Relaxed structures: Ti2HfCN2

One point defect at a time was put into Ti2HfCN2: N-on-C antisite; Hf vacancy; C interstitial. The perfect cell has 24 atoms. Its lattice was held, and the atoms relaxed.

A neutral N-on-C antisite in Ti2HfCN2 (P3m1), 24-atom cell, relaxed in PBE (VASP):
{"group": "P3m1", "cell": {"a": 6.223, "c": 7.563}, "sites": [["C", "3d", 0.5, 0, 0.1777], ["Hf", "1c", "2/3", "1/3", 0.0007], ["Hf", "3d", 0.1671, 0.3342, 0.0018], ["N", "1a", 0, 0, 0.1746], ["N", "1b", "1/3", "2/3", 0.8229], ["N", "1c", "2/3", "1/3", 0.5021], ["N", "3d", 0.1661, 0.3323, 0.5033], ["N", "3d", 0.3318, 0.1659, 0.8215], ["Ti", "1a", 0, 0, 0.6564], ["Ti", "1b", "1/3", "2/3", 0.3395], ["Ti", "3d", 0.3379, 0.1689, 0.3402], ["Ti", "3d", 0.5004, 0.0009, 0.6567]]}

A neutral Hf vacancy in Ti2HfCN2 (P3m1), 24-atom cell, relaxed in PBE (VASP):
{"group": "P3m1", "cell": {"a": 6.223, "c": 7.563}, "sites": [["C", "1b", "1/3", "2/3", 0.1765], ["C", "3d", 0.339, 0.1695, 0.1838], ["Hf", "3d", 0.5, 0, 0.0012], ["N", "1a", 0, 0, 0.5046], ["N", "1c", "2/3", "1/3", 0.8237], ["N", "3d", 0.1726, 0.3452, 0.8106], ["N", "3d", 0.5007, 0.0015, 0.506], ["Ti", "1b", "1/3", "2/3", 0.6497], ["Ti", "1c", "2/3", "1/3", 0.3422], ["Ti", "3d", 0.162, 0.3239, 0.3304], ["Ti", "3d", 0.3218, 0.1609, 0.6685]]}

A neutral C interstitial in Ti2HfCN2 (P3m1), 24-atom cell, relaxed in PBE (VASP):
25
Lattice="6.2234 0 0 -3.1117 5.3896 0 0 0 7.5626" pbc="T T T"
Hf 1.599 2.665 0.005
Hf -3.065 5.367 0.005
C 1.974 0.657 1.032
C 4.673 0.889 1.317
C 0.011 3.593 1.317
C 3.116 3.591 1.336
C 1.149 1.133 1.86
Ti 3.141 1.835 2.593
Ti -1.575 4.447 2.593
Ti 1.527 4.508 2.565
Ti -0.295 1.967 2.681
N 3.108 0.002 3.799
N 6.166 0 3.849
N 1.527 2.744 3.849
N 4.56 2.757 3.873
Ti 1.542 0.906 4.939
Ti 4.677 0.931 4.95
Ti -0.024 3.569 4.95
Ti 3.121 3.588 4.98
N 0.029 1.78 6.214
N 3.132 1.786 6.172
N 1.686 4.416 6.155
N -1.536 4.479 6.172
Hf 0.181 5.285 7.337
Hf -1.529 2.679 7.554
